Trigonal CsKH6SnO6 from first principles

This crystal was built from K2H6SnO6 (R-3) by replacing 50% of the K by Cs in an ordered pattern.

Method
The geometry is from PBE (VASP, 520 eV cutoff) under symmetry constraints. Single-point runs followed with the hybrid PBE0@PBE (GPAW). Values from the machine-learned potential MACE-MPA-0 follow a separate relaxation.

Computing times, on virtual CPUs of a shared server
Method | k-points | One run
PBE (VASP) | 5×5×5 | not given
r2SCAN+D3(BJ) (GPAW) | 5×5×5 | 5.8 min on 6 CPUs
PBE0@PBE (GPAW) | 3×3×3 | 1.9 min on 4 CPUs
MACE-MPA-0 | n/a | under 1 s on 1 CPU
One run is the wall time to compute the 15-atom cell from scratch, at fixed geometry with those k-points, plus any analysis of its bands, orbitals and charges, which differs between methods.

Structure
The crystal is trigonal (R3). Its primitive cell in extended XYZ format, in Å:
15
Lattice="3.599 2.0779 4.1151 -3.599 2.0779 4.1151 0 -4.1558 4.1151" pbc="T T T"
H 1.696 1.577 5.809
H 0.518 -2.258 5.809
H -2.214 0.681 5.809
H -1.647 -1.609 6.522
H -0.57 2.231 6.522
H 2.217 -0.622 6.522
O 2.311 0.965 5.338
O -0.32 -2.483 5.338
O -1.991 1.519 5.338
O -2.237 -0.985 7.011
O 0.266 2.43 7.011
O 1.972 -1.445 7.011
Cs 0 0 3.83
K 0 0 8.567
Sn 0 0 12.326

Stability
At 0 K, PBE finds no imaginary vibration at the zone centre. Its PBE energy of mixing from K2H6SnO6 and Cs2H6SnO6 in the R-3 structure is +11 meV/atom.

Properties
Method | Band gap (eV) | Formation energy (eV/atom) | Volume per atom (Å³) | Mean static permittivity
PBE | 3.41 | −1.326 | 12.31 | 7.6
PBE0@PBE | 5.93 | n/a | n/a | n/a
MACE-MPA-0 | n/a | −1.478 | 12.56 | n/a

In PBE the gap is indirect; the valence edge is mainly O p; the conduction edge is mainly Sn s, O s and O p. Local-orbital LDA in the program CP2K disagrees on the volume per atom, giving 10.58 Å³.